CuAg3Cd2Ge2Se4Te4 (P1)

This crystal was built from Ag2CdGeSe2Te2 (C2) by replacing 25% of the Ag by Cu in an ordered pattern.

VASP relaxed the cell in HSE06, with PBE PAW potentials (Cu, Ge_d, Se, Ag, Cd, Te_GW), a 500 eV cutoff, Gaussian smearing of 0.02 eV, 25% exact exchange screened at 0.2 1/Å, and energies, forces and stresses corrected to twice the k-points along each axis by r2SCAN's change. A copy was also relaxed with r2SCAN (VASP).

Computing times, on virtual CPUs of a shared Intel Xeon server
Method | k-points | One run
HSE06 (VASP) | 2×2×2 | 7.6 min on 16 CPUs
r2SCAN (VASP) | 4×4×3 | 5.6 min on 16 CPUs
One run is the wall time to compute the 16-atom cell from scratch, at fixed geometry with those k-points, plus any analysis of its bands, orbitals and charges, which differs between methods. Semilocal runs correct the energies, forces and stresses of HSE06 (VASP) for a coarse k-mesh, and a single run's time leaves them out.

Spin-orbit coupling is left out of the properties listed below, though the crystal holds Te. The HSE06 k-mesh is coarse, which can put its gap about 0.1 eV off.

The crystal is triclinic (P1). Its primitive cell in fractional coordinates:
a, b, c = 7.445, 7.516, 8.644 Å; α, β, γ = 89.33°, 89.12°, 70.52°
Ge 0.7362 0.2659 0.2341
Ge 0.241 0.7567 0.744
Se 0.3977 0.3692 0.2453
Se 0.8977 0.8615 0.7632
Se 0.8564 0.3915 0.014
Se 0.3625 0.8632 0.5173
Cu 0.7645 0.7386 0.9869
Ag 0.2663 0.2322 0.4867
Ag 0.23 0.2555 0.0164
Ag 0.7439 0.7699 0.5147
Cd 0.2506 0.749 0.2515
Cd 0.7559 0.2454 0.7561
Te 0.3497 0.392 0.7497
Te 0.8431 0.8961 0.2336
Te 0.3938 0.8721 0.9756
Te 0.8736 0.3782 0.4739

Method | Band gap (eV) | Formation energy (eV/atom) | Volume per atom (Å³)
HSE06 | 0.75 | −0.339 | 28.49
r2SCAN | 0.18 | −0.287 | 28.25

At 0 K, the machine-learned potential PET-MAD-S 1.6+D3(BJ) finds no imaginary vibration at the zone centre. Its HSE06 energy of mixing from Ag2CdGeSe2Te2 and Cu2CdGeSe2Te2 in the C2 structure is +4 meV/atom.